Relaxed structures: CaPd4Al6

In CaPd4Al6, one Pd atom in 12 (9-fold site) was replaced by Ni or Pt. All runs used one cell of 33 atoms, in which the atoms and the lattice relaxed.

CaPd4Al6 (P-6m2), relaxed in r2SCAN:
{"group": "P-6m2", "cell": {"a": 7.222, "c": 4.084}, "sites": [["Al", "3j", 0.5345, 0.069, 0], ["Al", "3k", 0.2021, 0.4043, 0.5], ["Ca", "1a", 0, 0, 0], ["Pd", "1c", "1/3", "2/3", 0], ["Pd", "3k", 0.4057, 0.2029, 0.5]]}

CaPd4Al6 (P-6m2), relaxed in PBEsol:
{"group": "P-6m2", "cell": {"a": 7.224, "c": 4.043}, "sites": [["Al", "3j", 0.5339, 0.0678, 0], ["Al", "3k", 0.2005, 0.4011, 0.5], ["Ca", "1a", 0, 0, 0], ["Pd", "1c", "1/3", "2/3", 0], ["Pd", "3k", 0.4068, 0.2034, 0.5]]}

Ni substituting for Pd (9-fold site) in CaPd4Al6 (P-6m2), 1 in 12, relaxed in r2SCAN:
{"group": "R32", "cell": {"a": 12.486, "c": 12.139}, "sites": [["Al", "9d", 0, 0.8695, 0], ["Al", "9e", 0, 0.1941, 0.5], ["Al", "18f", 0.0002, 0.8714, 0.341], ["Al", "18f", 0.0007, 0.202, 0.1671], ["Ca", "9e", 0, 0.6636, 0.5], ["Ni", "3b", 0, 0, 0.5], ["Pd", "6c", 0, 0, 0.1695], ["Pd", "9d", 0, 0.4644, 0], ["Pd", "18f", 0.0001, 0.4643, 0.3326]]}

Ni substituting for Pd (9-fold site) in CaPd4Al6 (P-6m2), 1 in 12, relaxed in PBEsol:
{"group": "R32", "cell": {"a": 12.48, "c": 12.043}, "sites": [["Al", "9d", 0, 0.194, 0], ["Al", "9e", 0, 0.868, 0.5], ["Al", "18f", 0.0002, 0.8701, 0.8405], ["Al", "18f", 0.0007, 0.2014, 0.667], ["Ca", "9d", 0, 0.6638, 0], ["Ni", "3a", 0, 0, 0], ["Pd", "6c", 0, 0, 0.3308], ["Pd", "9e", 0, 0.4639, 0.5], ["Pd", "18f", 0.0003, 0.4637, 0.8327]]}

Pt substituting for Pd (9-fold site) in CaPd4Al6 (P-6m2), 1 in 12, relaxed in r2SCAN:
{"group": "R32", "cell": {"a": 12.512, "c": 12.249}, "sites": [["Al", "9d", 0, 0.2012, 0], ["Al", "9e", 0, 0.8692, 0.5], ["Al", "18f", 0.0002, 0.2013, 0.3327], ["Al", "18f", 0.0004, 0.8687, 0.1662], ["Ca", "9d", 0, 0.6659, 0], ["Pd", "6c", 0, 0, 0.3327], ["Pd", "9e", 0, 0.4639, 0.5], ["Pd", "18f", 0.0005, 0.464, 0.1671], ["Pt", "3a", 0, 0, 0]]}

Pt substituting for Pd (9-fold site) in CaPd4Al6 (P-6m2), 1 in 12, relaxed in PBEsol:
{"group": "R32", "cell": {"a": 12.509, "c": 12.14}, "sites": [["Al", "9d", 0, 0.8676, 0], ["Al", "9e", 0, 0.2009, 0.5], ["Al", "18f", 0.0001, 0.2006, 0.8328], ["Al", "18f", 0.0003, 0.8672, 0.6664], ["Ca", "9e", 0, 0.6662, 0.5], ["Pd", "6c", 0, 0, 0.167], ["Pd", "9d", 0, 0.4633, 0], ["Pd", "18f", 0.0004, 0.4634, 0.6669], ["Pt", "3b", 0, 0, 0.5]]}
